Relaxed structures: LaOCl

Hydrostatic pressure was applied to LaOCl. The atoms and the lattice relaxed at each pressure.

LaOCl (P4/nmm), relaxed in r2SCAN+D4 (VASP):
{"group": "P4/nmm", "origin": 2, "cell": {"a": 4.104, "c": 6.904}, "sites": [["Cl", "2c", 0.25, 0.25, 0.369], ["La", "2c", 0.25, 0.25, 0.8248], ["O", "2a", 0.25, 0.75, 0]]}

LaOCl (P4/nmm), relaxed in PBEsol+D3 (SIESTA):
{"group": "P4/nmm", "origin": 2, "cell": {"a": 4.053, "c": 6.819}, "sites": [["Cl", "2c", 0.25, 0.25, 0.37], ["La", "2c", 0.25, 0.25, 0.8214], ["O", "2a", 0.25, 0.75, 0]]}

LaOCl (P4/nmm), at 1.5 GPa, relaxed in PBEsol (VASP):
{"group": "P4/nmm", "origin": 2, "cell": {"a": 4.051, "c": 6.784}, "sites": [["Cl", "2c", 0.25, 0.25, 0.3701], ["La", "2c", 0.25, 0.25, 0.8219], ["O", "2a", 0.25, 0.75, 0]]}

LaOCl (P4/nmm), at 1.5 GPa, relaxed in PBEsol+D3 (SIESTA):
{"group": "P4/nmm", "origin": 2, "cell": {"a": 4.034, "c": 6.769}, "sites": [["Cl", "2c", 0.25, 0.25, 0.3702], ["La", "2c", 0.25, 0.25, 0.82], ["O", "2a", 0.25, 0.75, 0]]}

LaOCl (P4/nmm), at 3 GPa, relaxed in PBEsol (VASP):
{"group": "P4/nmm", "origin": 2, "cell": {"a": 4.032, "c": 6.735}, "sites": [["Cl", "2c", 0.25, 0.25, 0.3703], ["La", "2c", 0.25, 0.25, 0.8204], ["O", "2a", 0.25, 0.75, 0]]}

LaOCl (P4/nmm), at 3 GPa, relaxed in PBEsol+D3 (SIESTA):
{"group": "P4/nmm", "origin": 2, "cell": {"a": 4.015, "c": 6.729}, "sites": [["Cl", "2c", 0.25, 0.25, 0.3702], ["La", "2c", 0.25, 0.25, 0.8189], ["O", "2a", 0.25, 0.75, 0]]}

LaOCl (P4/nmm), at 4.5 GPa, relaxed in PBEsol (VASP):
{"group": "P4/nmm", "origin": 2, "cell": {"a": 4.014, "c": 6.694}, "sites": [["Cl", "2c", 0.25, 0.25, 0.3704], ["La", "2c", 0.25, 0.25, 0.8191], ["O", "2a", 0.25, 0.75, 0]]}

LaOCl (P4/nmm), at 4.5 GPa, relaxed in r2SCAN+D4 (VASP):
{"group": "P4/nmm", "origin": 2, "cell": {"a": 4.047, "c": 6.754}, "sites": [["Cl", "2c", 0.25, 0.25, 0.3701], ["La", "2c", 0.25, 0.25, 0.8205], ["O", "2a", 0.25, 0.75, 0]]}

LaOCl (P4/nmm), at 4.5 GPa, relaxed in PBEsol+D3 (SIESTA):
{"group": "P4/nmm", "origin": 2, "cell": {"a": 3.997, "c": 6.691}, "sites": [["Cl", "2c", 0.25, 0.25, 0.3704], ["La", "2c", 0.25, 0.25, 0.8178], ["O", "2a", 0.25, 0.75, 0]]}
